SrCaTeO5 (P1)

SrCaTeO5 was modelled from Ca2WO5 (C2) by replacing 50% of the Ca by Sr in an ordered pattern, then replacing W by Te.

Method
Structure relaxed by r2SCAN in the program VASP. Relaxed separately: the hybrid HSE06 (VASP) and PBEsol (VASP).

Computing times, on virtual CPUs of a shared AMD EPYC server
Method | k-points | One run
r2SCAN (VASP) | 6×6×5 | not given
r2SCAN (GPAW) | 6×6×5 | 10 min on 8 CPUs
PBEsol (VASP) | 6×6×5 | not given
mBJ (VASP) | 6×6×5 | not given
LMBJ (VASP) | 6×6×5 | not given
HSE06 (VASP) | 4×4×3 | not given
RPA@r2SCAN (VASP) | n/a | not given
One run is the wall time to compute the 8-atom cell from scratch, at fixed geometry with those k-points, plus any analysis of its bands, orbitals and charges, which differs between methods. Semilocal runs correct the energies, forces and stresses of HSE06 (VASP) for a coarse k-mesh, and a single run's time leaves them out. The RPA's time for a cell covers about twenty starts of its program, on the primitive cell and several k-meshes, which count as one run.

The relaxed crystal lies within 0.1 Å of the higher symmetry Cm. In a test of crystals so near a higher symmetry, about one in twenty had stopped over 1 meV per atom short of its minimum. Spin-orbit coupling is left out of the properties listed below, though the crystal holds Te. The HSE06 k-mesh is coarse, which can put its gap about 0.05 eV off.

Structure
The crystal is triclinic, P1 (No. 1), with a = 4.075 Å, b = 5.842 Å, c = 6.319 Å, α = 100.3°, β = 108.5°, γ = 110.4°. Its sites are O (0.498, 0.984, 0.005), (0.273, 0.238, 0.309), (0.737, 0.782, 0.681), (0.919, 0.714, 0.117), (0.104, 0.295, 0.901); Sr (0.534, 0.335, 0.719); Ca (0.461, 0.652, 0.266); Te (0.004, 0.999, 0.001). Sr has 6 O at 2.34 to 2.96 Å; Ca has 6 O at 2.29 to 2.76 Å; Te has 6 O at 1.88 to 2.04 Å.

Stability
At 0 K, the machine-learned potential PET-OMat-S finds it unstable, with imaginary vibration in a supercell of 64 atoms (down to 64i cm⁻¹). The RPA's numerical error is about 5 meV per atom in a crystal with a clear gap and 15 in one without, or at times three times that, so it doesn't resolve smaller differences. In RPA@r2SCAN (VASP), at the r2SCAN geometry, this crystal's formation energy from the elements is −2.286 eV/atom.

Properties
Band gap (eV): r2SCAN gives 2.65, HSE06 gives 3.85, PBEsol gives 1.93
Formation energy (eV/atom): r2SCAN gives −2.304, HSE06 gives −2.149, PBEsol gives −2.178
Volume per atom (Å³): r2SCAN gives 15.81, HSE06 gives 15.77, PBEsol gives 15.76
Harmonic-mean electron mass (m_e): r2SCAN gives 0.581, PBEsol gives 0.597

In r2SCAN the gap is indirect; the valence edge is mainly O p; the conduction edge is mainly O p and Te s. LMBJ in the program VASP disagrees on the harmonic-mean electron mass, giving 1.064 m_e.